Zn2AlInN2O2 (Pc)

This crystal was modelled from ZnAlNO (Pca21) by replacing 50% of the Al by In in an ordered pattern.

The geometry is from r2SCAN (VASP, 520 eV cutoff) under symmetry constraints. Single-point runs followed with the hybrid HSE06 (VASP). Values from PBEsol (VASP) follow a separate relaxation.

Computing times, on virtual CPUs of a shared Intel Xeon server
Method | k-points | One run
r2SCAN (VASP) | 5×4×5 | 4.2 min on 8 CPUs
PBEsol (VASP) | 5×4×5 | 4.2 min on 2 CPUs
mBJ (VASP) | 5×4×5 | 5.5 min on 4 CPUs
mBEEF (VASP) | 5×4×5 | 6 min on 6 CPUs
HSE06 (VASP) | 3×2×3 | 7.2 min on 16 CPUs
N12-SX (VASP) | 3×2×3 | 7.7 min on 16 CPUs
One run is the wall time to compute the 16-atom cell from scratch, at fixed geometry with those k-points, plus any analysis of its bands, orbitals and charges, which differs between methods.

Optical values are for the mean permittivity over polarisations, from direct transitions, broadened by 0.1 eV or more, and lack excitons, local fields and phonons. They have a k-mesh of their own (8×6×8), which can leave them a few per cent off. For HSE06 they come from the transitions of r2SCAN, all moved by the difference between the direct gaps, which can jump by a few tenths of an eV where that gap changes its k-point or its bands. The onset of absorption is not the band gap. In tests on known crystals, it was typically 23% too low in PBEsol and 8% too low in r2SCAN, but 9% too high with the hybrid HSE06. In tests on transparent crystals, the index at 589 nm was typically 11% too high in PBEsol and 6% too high in r2SCAN, and 3 or 4% off with the hybrid HSE06.

{"space_group": "Pc (No. 7)", "abc_angstrom": [5.349, 6.526, 5.678], "angles": [90, 90.18, 90], "sites": [["N", "2a", 0.5955, 0.6119, 0.0973], ["N", "2a", 0.1506, 0.6366, 0.4268], ["O", "2a", 0.6108, 0.1401, 0.0652], ["O", "2a", 0.1176, 0.1124, 0.4061], ["In", "2a", 0.9956, 0.6238, 0.0889], ["Al", "2a", 0.4953, 0.6243, 0.4199], ["Zn", "2a", 0.995, 0.13, 0.0773], ["Zn", "2a", 0.4955, 0.1338, 0.4186]]}

Property | r2SCAN | HSE06 | PBEsol
Band gap (eV) | 1.38 | 2.27 | 0.93
Formation energy (eV/atom) | −1.264 | n/a | −1.117
Volume per atom (Å³) | 12.39 | n/a | 12.35
Onset of strong absorption (10 per μm), in eV | 3.16 | 3.46 | 2.74
Reflectance at 589 nm (%) | 15.5 | 14.4 | 17.8
Refractive index at 589 nm | 2.28 | 2.22 | 2.41

In r2SCAN the gap is direct; the valence edge is mainly N p and O p.

At 0 K, the machine-learned potential MACE-MPA-0 finds no imaginary vibration in a supercell of 32 atoms. Its r2SCAN energy of mixing from ZnAlNO and ZnInNO in the Pca21 structure is +32 meV/atom.